Crystal record: Ru2WN3 (P-6)

Ru2WN3 was built from Ta2WN3 (P-6; itself made from TaN by substitution) by replacing Ta by Ru.

Method
PBE: plane-wave DFT (GPAW), gave the structure
MACE-MPA-0: machine-learned potential, relaxed for itself
r2SCAN: meta-GGA DFT (VASP), at the PBE geometry
PBEsol: plane-wave DFT (VASP), relaxed for itself

Computing times, on virtual CPUs of a shared server
Method | k-points | One run
PBE (GPAW) | 9×9×14 | 2.8 min on 8 CPUs
PBEsol (VASP) | 9×9×14 | not given
r2SCAN (VASP) | 9×9×14 | not given
MACE-MPA-0 | n/a | under 1 s on 1 CPU
One run is the wall time to compute the 6-atom cell from scratch, at fixed geometry with those k-points, plus any analysis of its bands, orbitals and charges, which differs between methods.

A machine-learned potential finds that this structure, once disturbed, distorts and gains at least 195 meV per atom. The density of states is a broadened average over interpolated bands, and can be 20% or more from the value at the Fermi level itself.

Structure
data_Ru2WN3
_symmetry_space_group_name_H-M 'P-6'
_symmetry_Int_Tables_number 174
_cell_length_a 5.145
_cell_length_b 5.145
_cell_length_c 2.85
_cell_angle_alpha 90
_cell_angle_beta 90
_cell_angle_gamma 120
loop_
_atom_site_label
_atom_site_fract_x
_atom_site_fract_y
_atom_site_fract_z
N1 0.032 0.3145 0
Ru1 0.6667 0.3333 0
Ru2 0.3333 0.6667 0.5
W1 0 0 0.5

Stability
At 0 K, MACE-MPA-0 finds it unstable, with imaginary vibration at the zone centre (down to 88i cm⁻¹). In PBE it is unstable against its elements.

Properties
Method | Formation energy (eV/atom) | Volume per atom (Å³) | Density of states at E_F (states/eV per atom)
PBE | 0.413 | 10.89 | 0.76
MACE-MPA-0 | 0.192 | 10.43 | n/a
r2SCAN | n/a | n/a | 0.67
PBEsol | 0.258 | 10.55 | 0.73

It has no band gap in PBE, and the states at the Fermi level are mainly Ru d. Local-orbital vdW-DF-cx in the program SIESTA disagrees on the formation energy, giving 0.065 eV/atom.